SrNiIn4 (Cmcm)

The starting structure is Materials Project mp-20479.

VASP relaxed the atoms and the lattice in PBE, with PBE PAW potentials (Ni_pv, Sr_sv, In_d), a 520 eV cutoff, Gaussian smearing of 0.1 eV and 6×4×6 k-points along the computed cell's own vectors. The spins are collinear and spin–orbit coupling is left out, so no moment has an orbital part. An atom's moment is the part within a sphere round it, so the atoms' moments needn't add up to the cell's.

Computing times, on virtual CPUs of a shared server
Method | k-points | Work | Runs | Total CPU time
PBE (VASP) | 6×4×6 | 1 cell of 12 atoms, relaxed | 6 | 11 h
A total includes any relaxation, mostly from another method's geometry, and further runs for band edges, spin states, other properties or references, whose cells and meshes can differ.

The PBE formation energy is against the pure elements, each relaxed by the same method, and has no fitted corrections. In a test on known compounds, such values lay typically 0.05 eV per atom from measured enthalpies, and over 0.18 in one case of ten. It doesn't show whether the crystal is stable against other compounds.

Property | Method and value
Net spin moment of the 12-atom cell | PBE gives 0.00 μB
Formation energy | PBE gives −0.314 eV/atom
Volume | PBE gives 24.20 Å³ per atom

In PBE the state given has no atom with a moment of 0.1 μB or more, and no gap or one of under 0.1 eV. Its spins started with sizes of 1.5 μB on Ni. The crystal was first relaxed from a start with parallel spins, and two other patterns of signs were then tried at that geometry. Both ended with much the same moments as the first. An order that wasn't tried may lie lower. The relaxation kept the symmetry of the atoms and their starting spins. Any distortions of under 0.02 Å were then averaged out.

The crystal is orthorhombic, Cmcm (No. 63), with a = 4.549 Å, b = 17.259 Å, c = 7.398 Å. These and the sites are of the conventional cell, and the computed one has 12 atoms.

Element | Site | Position | Spin moment in PBE (μB)
Ni | 4c | 0, 0.2255, 3/4 | 0.00
Sr | 4c | 0, 0.1214, 1/4 | 0.00
In | 8f | 0, 0.3100, 0.0496 | 0.00
In | 4c | 0, 0.0756, 3/4 | 0.00
In | 4b | 0, 1/2, 0 | 0.00